Relaxed structures: Cu2GeTe3

Films of Cu2GeTe3 with (100) faces were cut to different thicknesses. Each has the bulk's composition, and bare surfaces. Indices refer to the conventional cell of the ordered crystal (Imm2). The in-plane lattice was held at the bulk's, and all atoms relaxed.

The (100) surface of Cu2GeTe3 (Imm2), 4.3 Å film, relaxed in PBEsol (GPAW):
12
Lattice="12.5502 0 0 0 5.8607 0 0 0 15.1347" pbc="T T F"
Te 2.196 2.69 6.182
Te 10.354 2.69 6.182
Te 6.275 2.702 6.502
Ge 0 1.718 7.031
Cu 4.137 1.626 7.305
Cu 8.413 1.626 7.305
Cu 2.138 4.557 7.829
Cu 10.413 4.557 7.829
Ge 6.275 4.649 8.103
Te 0 5.632 8.632
Te 4.079 5.62 8.953
Te 8.471 5.62 8.953

The (100) surface of Cu2GeTe3 (Imm2), 6.4 Å film, relaxed in PBEsol (GPAW):
18
Lattice="12.5502 0 0 0 5.8607 0 0 0 17.2693" pbc="T T F"
Te 2.087 2.794 6.264
Te 10.463 2.794 6.264
Te 6.275 2.963 6.453
Cu 4.158 1.898 7.295
Cu 8.392 1.898 7.295
Ge 0 1.779 7.395
Cu 2.266 3.787 8.635
Cu 10.284 3.787 8.635
Ge 6.275 4.351 8.635
Te 0 5.216 8.635
Te 4.012 5.671 8.635
Te 8.538 5.671 8.635
Ge 0 1.779 9.874
Cu 4.158 1.898 9.975
Cu 8.392 1.898 9.975
Te 6.275 2.963 10.817
Te 2.087 2.794 11.005
Te 10.463 2.794 11.005

The (100) surface of Cu2GeTe3 (Imm2), 8.5 Å film, relaxed in PBEsol (GPAW):
24
Lattice="12.5502 0 0 0 5.8607 0 0 0 19.404" pbc="T T F"
Te 2.127 2.946 6.229
Te 10.423 2.946 6.229
Te 6.275 2.742 6.307
Cu 4.109 1.719 7.113
Cu 8.441 1.719 7.113
Ge 0 2.349 7.61
Ge 6.275 4.224 8.403
Cu 1.968 4.009 8.552
Cu 10.583 4.009 8.552
Te 4.048 5.64 8.668
Te 8.503 5.64 8.668
Te 0 5.743 8.734
Te 2.227 2.709 10.736
Te 10.323 2.709 10.736
Te 6.275 2.812 10.67
Cu 4.307 1.079 10.852
Cu 8.243 1.079 10.852
Ge 0 1.294 11.001
Ge 6.275 5.279 11.794
Cu 2.166 4.649 12.291
Cu 10.384 4.649 12.291
Te 0 5.672 13.097
Te 4.148 0.016 13.175
Te 8.402 0.016 13.175
